Relaxed structures: Pb2HfZrO6

In Pb2HfZrO6 at 6 GPa, every Pb atom was replaced by Ge, Sn or Ba. Each began in the structure of Pb2HfZrO6, and the atoms and the lattice relaxed at 6 GPa within its symmetry.

Ge2HfZrO6 (R3m), at 6 GPa, relaxed in PBE (VASP):
{"group": "R3m", "cell": {"a": 5.784, "c": 14.289}, "sites": [["Ge", "3a", 0, 0, 0.3103], ["Ge", "3a", 0, 0, 0.811], ["Hf", "3a", 0, 0, 0.5133], ["O", "9b", 0.1829, 0.3657, 0.5694], ["O", "9b", 0.1844, 0.3688, 0.0701], ["Zr", "3a", 0, 0, 0.0147]]}

Sn2HfZrO6 (R3m), at 6 GPa, relaxed in PBE (VASP):
{"group": "R3m", "cell": {"a": 5.849, "c": 14.293}, "sites": [["Hf", "3a", 0, 0, 0.5138], ["O", "9b", 0.1786, 0.3573, 0.5747], ["O", "9b", 0.1802, 0.3604, 0.0754], ["Sn", "3a", 0, 0, 0.2939], ["Sn", "3a", 0, 0, 0.7948], ["Zr", "3a", 0, 0, 0.015]]}

Ba2HfZrO6 (Fm-3m), at 6 GPa, relaxed in PBE (VASP):
{"group": "Fm-3m", "cell": {"a": 8.337}, "sites": [["Ba", "8c", 0.25, 0.25, 0.25], ["Hf", "4b", 0, 0, 0.5], ["O", "24e", 0, 0, 0.2511], ["Zr", "4a", 0, 0, 0]]}
